Relaxed structures: La2Au4Ga3Si

One point defect at a time was put into La2Au4Ga3Si: Si-on-Ga antisite (4-fold site); La-on-Ga antisite (4-fold site); N interstitial. The perfect cell has 30 atoms. Its lattice was held, and the atoms relaxed.

La2Au4Ga3Si (P-4m2), relaxed in r2SCAN:
{"group": "P-4m2", "cell": {"a": 4.465, "c": 10.317}, "sites": [["Au", "1a", 0, 0, 0], ["Au", "1b", 0.5, 0.5, 0], ["Au", "2g", 0, 0.5, 0.6214], ["Ga", "1c", 0.5, 0.5, 0.5], ["Ga", "2g", 0, 0.5, 0.8684], ["La", "2g", 0, 0.5, 0.2522], ["Si", "1d", 0, 0, 0.5]]}

La2Au4Ga3Si (P-4m2), relaxed in PBEsol:
{"group": "P-4m2", "cell": {"a": 4.428, "c": 10.229}, "sites": [["Au", "1a", 0, 0, 0], ["Au", "1b", 0.5, 0.5, 0], ["Au", "2g", 0, 0.5, 0.6216], ["Ga", "1c", 0.5, 0.5, 0.5], ["Ga", "2g", 0, 0.5, 0.8678], ["La", "2g", 0, 0.5, 0.2528], ["Si", "1d", 0, 0, 0.5]]}

A neutral Si-on-Ga antisite (4-fold site) in La2Au4Ga3Si (P-4m2), 30-atom cell, relaxed in r2SCAN:
{"group": "C222", "cell": {"a": 6.315, "b": 18.944, "c": 10.317}, "sites": [["Au", "2a", 0, 0, 0], ["Au", "2b", 0, 0.5, 0], ["Au", "4g", 0, 0.1653, 0], ["Au", "4g", 0, 0.3351, 0], ["Au", "4k", 0.25, 0.25, 0.6245], ["Au", "8l", 0.243, 0.4176, 0.3832], ["Ga", "4h", 0, 0.1669, 0.5], ["Ga", "4k", 0.25, 0.25, 0.8717], ["Ga", "8l", 0.249, 0.0828, 0.134], ["La", "4k", 0.25, 0.25, 0.2513], ["La", "8l", 0.2494, 0.0828, 0.7446], ["Si", "2c", 0, 0.5, 0.5], ["Si", "2d", 0, 0, 0.5], ["Si", "4h", 0, 0.3308, 0.5]]}

A neutral Si-on-Ga antisite (4-fold site) in La2Au4Ga3Si (P-4m2), 30-atom cell, relaxed in PBEsol:
{"group": "C222", "cell": {"a": 6.262, "b": 18.787, "c": 10.229}, "sites": [["Au", "2a", 0, 0, 0], ["Au", "2b", 0, 0.5, 0], ["Au", "4g", 0, 0.1653, 0], ["Au", "4g", 0, 0.3351, 0], ["Au", "4k", 0.25, 0.25, 0.6244], ["Au", "8l", 0.243, 0.4177, 0.3828], ["Ga", "4h", 0, 0.1667, 0.5], ["Ga", "4k", 0.25, 0.25, 0.871], ["Ga", "8l", 0.249, 0.0828, 0.1347], ["La", "4k", 0.25, 0.25, 0.2523], ["La", "8l", 0.2495, 0.0828, 0.744], ["Si", "2c", 0, 0.5, 0.5], ["Si", "2d", 0, 0, 0.5], ["Si", "4h", 0, 0.331, 0.5]]}

A neutral La-on-Ga antisite (4-fold site) in La2Au4Ga3Si (P-4m2), 30-atom cell, relaxed in r2SCAN:
{"group": "C222", "cell": {"a": 6.315, "b": 18.944, "c": 10.317}, "sites": [["Au", "2a", 0, 0, 0], ["Au", "2b", 0, 0.5, 0], ["Au", "4g", 0, 0.1688, 0], ["Au", "4g", 0, 0.3314, 0], ["Au", "4k", 0.25, 0.25, 0.6219], ["Au", "8l", 0.2236, 0.0918, 0.3636], ["Ga", "4h", 0, 0.1713, 0.5], ["Ga", "4k", 0.25, 0.25, 0.8664], ["Ga", "8l", 0.247, 0.4166, 0.1246], ["La", "2c", 0, 0.5, 0.5], ["La", "4k", 0.25, 0.25, 0.2488], ["La", "8l", 0.2429, 0.0871, 0.7575], ["Si", "2d", 0, 0, 0.5], ["Si", "4h", 0, 0.3335, 0.5]]}

A neutral La-on-Ga antisite (4-fold site) in La2Au4Ga3Si (P-4m2), 30-atom cell, relaxed in PBEsol:
{"group": "C222", "cell": {"a": 6.262, "b": 18.787, "c": 10.229}, "sites": [["Au", "2a", 0, 0, 0], ["Au", "2b", 0, 0.5, 0], ["Au", "4g", 0, 0.1686, 0], ["Au", "4g", 0, 0.3314, 0], ["Au", "4k", 0.25, 0.25, 0.6223], ["Au", "8l", 0.2245, 0.0914, 0.3642], ["Ga", "4h", 0, 0.1712, 0.5], ["Ga", "4k", 0.25, 0.25, 0.866], ["Ga", "8l", 0.2471, 0.4165, 0.1249], ["La", "2c", 0, 0.5, 0.5], ["La", "4k", 0.25, 0.25, 0.2495], ["La", "8l", 0.2443, 0.0865, 0.7559], ["Si", "2d", 0, 0, 0.5], ["Si", "4h", 0, 0.3338, 0.5]]}

A neutral N interstitial in La2Au4Ga3Si (P-4m2), 30-atom cell, relaxed in r2SCAN:
31
Lattice="-4.4652 4.4652 0 -4.4652 -8.9304 0 0 0 10.3173" pbc="T T T"
Au -4.466 -4.465 0.04
Au -6.666 -2.209 0.015
Au -4.418 -0.037 0.014
Au -2.206 2.206 0.047
Au -2.248 -2.23 0.072
Ga -6.826 -4.454 1.263
Ga -6.633 -0.003 1.373
Ga -2.257 -0.01 1.447
La -4.478 2.232 2.612
La -4.514 -6.56 2.68
La -4.473 -2.366 2.692
N -4.778 -4.466 3.709
Au -6.973 -4.454 3.874
Au -6.333 -0.019 3.933
Au -2.191 0.004 3.966
Ga -2.23 -2.261 5.198
Ga -6.743 -2.234 5.239
Si -0.035 0.007 5.246
Ga -2.307 2.259 5.229
Si -4.096 -4.486 5.29
Si -4.287 0.023 5.32
Au -4.492 -2.27 6.441
Au -4.551 -6.666 6.465
Au -4.52 2.251 6.525
La -2.211 -0.007 7.729
La -6.706 -4.451 7.753
La -6.631 -0.007 7.78
Ga -4.435 -6.675 8.994
Ga -4.441 -2.256 8.984
Ga -4.455 2.225 9.06
Au -0.122 0.028 10.291

A neutral N interstitial in La2Au4Ga3Si (P-4m2), 30-atom cell, relaxed in PBEsol:
31
Lattice="-4.4282 4.4282 0 -4.4282 -8.8564 0 0 0 10.2285" pbc="T T T"
Au -4.426 -4.421 0.045
Au -6.603 -2.186 0.017
Au -4.391 -0.035 0.015
Au -2.191 2.181 0.044
Au -2.224 -2.209 0.068
Ga -6.76 -4.421 1.258
Ga -6.587 0.003 1.374
Ga -2.245 -0.011 1.442
La -4.47 -6.524 2.649
La -4.44 2.213 2.599
La -4.432 -2.33 2.669
N -4.727 -4.433 3.655
Au -6.898 -4.416 3.825
Au -6.317 -0.025 3.905
Au -2.186 0.013 3.936
Ga -2.207 -2.238 5.149
Ga -6.678 -2.232 5.192
Si -0.035 0.007 5.2
Ga -2.269 2.256 5.181
Si -4.101 -4.449 5.269
Si -4.276 0.021 5.276
Au -4.498 -6.623 6.42
Au -4.447 -2.244 6.388
Au -4.469 2.234 6.46
La -6.651 -4.416 7.693
La -6.58 -0.008 7.704
La -2.195 -0.005 7.658
Ga -4.395 -6.617 8.922
Ga -4.397 -2.234 8.898
Ga -4.418 2.203 8.968
Au -0.12 0.02 10.205
